Relaxed structures: CrVO3

Biaxial strain was applied to CrVO3 in the (0001) plane. Positive strain is tensile. The atoms and the rest of the lattice relaxed, so that the only stress is the imposed one.

CrVO3 (R3c), -0.5% biaxial strain in the (0001) plane, spin-polarized, relaxed in PBEsol:
{"group": "R3c", "cell": {"a": 4.794, "c": 14.01}, "sites": [["Cr", "6a", 0, 0, 0.1582], ["O", "18b", 0.0132, 0.3442, 0.9168], ["V", "6a", 0, 0, 0.3416]]}

CrVO3 (R3c), +0.5% biaxial strain in the (0001) plane, spin-polarized, relaxed in PBEsol:
{"group": "R3c", "cell": {"a": 4.842, "c": 13.866}, "sites": [["Cr", "6a", 0, 0, 0.3425], ["O", "18b", 0.0023, 0.321, 0.7499], ["V", "6a", 0, 0, 0.1577]]}

CrVO3 (R3c), +1% biaxial strain in the (0001) plane, spin-polarized, relaxed in PBEsol:
{"group": "R3c", "cell": {"a": 4.866, "c": 13.793}, "sites": [["Cr", "6a", 0, 0, 0.3428], ["O", "18b", 0.0023, 0.3203, 0.7499], ["V", "6a", 0, 0, 0.1574]]}

CrVO3 (R3c), +1% biaxial strain in the (0001) plane, other dimensions held, spin-polarized, relaxed in PBEsol:
{"group": "R3c", "cell": {"a": 4.866, "c": 13.938}, "sites": [["Cr", "6a", 0, 0, 0.3427], ["O", "18b", 0.0024, 0.3196, 0.7499], ["V", "6a", 0, 0, 0.1574]]}
